Relaxed structures: SrPbRu2O6

In SrPbRu2O6, every Sr atom was replaced by Ca or Ba. Each began in the structure of SrPbRu2O6, and the atoms and the lattice relaxed within its symmetry.

CaPbRu2O6 (I-42m), spin-polarized, unstable to distortion according to a learned potential, relaxed in PBE (VASP):
{"group": "I-42m", "cell": {"a": 5.506, "c": 8.028}, "sites": [["Ca", "2b", 0, 0, 0.5], ["O", "4c", 0, 0.5, 0], ["O", "8i", 0.189, 0.189, 0.2597], ["Pb", "2a", 0, 0, 0], ["Ru", "4d", 0, 0.5, 0.25]]}

BaPbRu2O6 (I-42m), spin-polarized, relaxed in PBE (VASP):
{"group": "I-42m", "cell": {"a": 5.663, "c": 8.108}, "sites": [["Ba", "2b", 0, 0, 0.5], ["O", "4c", 0, 0.5, 0], ["O", "8i", 0.216, 0.216, 0.2388], ["Pb", "2a", 0, 0, 0], ["Ru", "4d", 0, 0.5, 0.25]]}

CaPbRu2O6 (I-42m), held on the lattice of SrPbRu2O6, spin-polarized, relaxed in PBE (VASP):
{"group": "I-42m", "cell": {"a": 5.571, "c": 8.072}, "sites": [["Ca", "2b", 0, 0, 0.5], ["O", "4c", 0, 0.5, 0], ["O", "8i", 0.1911, 0.1911, 0.2598], ["Pb", "2a", 0, 0, 0], ["Ru", "4d", 0, 0.5, 0.25]]}
